Computed properties of HfCo4As2 (P42/mnm)

The starting structure is a calculated one, made by putting other elements into a structure from the Materials Project or the Crystallography Open Database and relaxing it with the learned potential PET-OMat.

Method
The DFT code relaxed the cell in PBEsol, with the DFT code's soft PAW datasets, plane waves to 420 eV, Gaussian smearing of 0.1 eV. That geometry also served for the hybrid HSE06. A copy was also relaxed with the machine-learned potential PET-OMat-S.

Computing times, on virtual CPUs of a shared AMD EPYC server
Method | k-points | One run
PBEsol | 4×4×8 | 80 s on 1 CPU
r2SCAN | 4×4×8 | 42 s on 2 CPUs
HSE06 | 4×4×8 | 3.4 min on 12 CPUs
HISS | 4×4×8 | 1.8 min on 12 CPUs
PET-OMat-S | n/a | under 1 s on 1 CPU
PBEsol+DMFT (w2dynamics) | 10×6×6 | not given
One run is the wall time to compute the 14-atom cell from scratch, at fixed geometry with those k-points, plus any analysis of its bands, orbitals and charges, which differs between methods. DMFT's k-points and times are for primitive cells, which can have fewer atoms, and one run covers its bands and all the iterations of its loop.

HSE06 tends to make a metal's bands too wide and its moments too large, so a GGA is often nearer to measurement. The density of states is a broadened average over interpolated bands, and can be 20% or more from the value at the Fermi level itself. Bulk HfCo4As2 was computed with parallel spins. At its relaxed geometry under PBEsol, one antiparallel start ends within 15 meV per magnetic atom, so the true order is left open.

Properties
Property | PBEsol | HSE06 | PET-OMat-S
Formation energy (eV/atom) | −0.448 | n/a | −0.389
Spin moment per atom (μB) | 0.31 | 0.89 | n/a
Volume per atom (Å³) | 12.60 | n/a | 13.09
Bulk modulus (GPa) | 209 | n/a | 176
Density of states within 0.4 eV of E_F (states/eV per atom) | 1.07 | 0.20 | n/a
Shear modulus (GPa) | 87 | n/a | 75

It has no band gap in PBEsol, and the states at the Fermi level are mainly Co d. It has none in HSE06 or HISS either. Dynamical mean-field theory (PBEsol+DMFT in w2dynamics; U = 7.3 eV and J = 0.88 eV on Co d; a static U of 2 eV on As p) describes the paramagnet at 600 K. Such results depend on U and J, and some true Mott insulators stay metals. The paramagnet is a Fermi liquid. It has a mass enhancement of 1.5 and no large unscreened d moment.

Stability
At 0 K, PBEsol finds no imaginary vibration at the zone centre.

Structure
data_HfCo4As2
_symmetry_space_group_name_H-M 'P42/mnm'
_symmetry_Int_Tables_number 136
_cell_length_a 6.955
_cell_length_b 6.955
_cell_length_c 3.646
_cell_angle_alpha 90
_cell_angle_beta 90
_cell_angle_gamma 90
loop_
_atom_site_label
_atom_site_fract_x
_atom_site_fract_y
_atom_site_fract_z
Co1 0.1519 0.5854 0
As1 0.2804 0.2804 0
Hf1 0 0 0